Relaxed structures: TaMoS2Se2

Sheets with different numbers of (001) layers were taken from layered TaMoS2Se2, stacked as in the bulk. Indices refer to the conventional cell of the ordered crystal (Pm). Each sheet stands free in vacuum, and its atoms and in-plane lattice relaxed.

A sheet of TaMoS2Se2 (Pm), 1 layer, relaxed in PBE+D3(BJ) (VASP):
6
Lattice="3.3104 0 0 0 5.7261 0 0 0 16.3594" pbc="T T F"
Se 1.655 4.802 6.496
S 0 1.878 6.627
Mo 1.655 1.009 8.179
Ta 0 3.762 8.179
S 0 1.879 9.73
Se 1.655 4.802 9.861

A sheet of TaMoS2Se2 (Pm), 2 layers, relaxed in PBE+D3(BJ) (VASP):
12
Lattice="3.3037 0 0 0 5.715 0 0 0 22.4029" pbc="T T F"
Se 1.652 4.79 6.469
S 0 1.865 6.609
Mo 1.652 0.996 8.17
Ta 0 3.751 8.155
S 0 1.874 9.708
Se 1.652 4.778 9.838
Se 1.652 1.083 12.565
S 0 3.879 12.691
Ta 0 0.043 14.238
Mo 1.652 3.011 14.235
S 0 3.878 15.796
Se 1.652 1.084 15.93
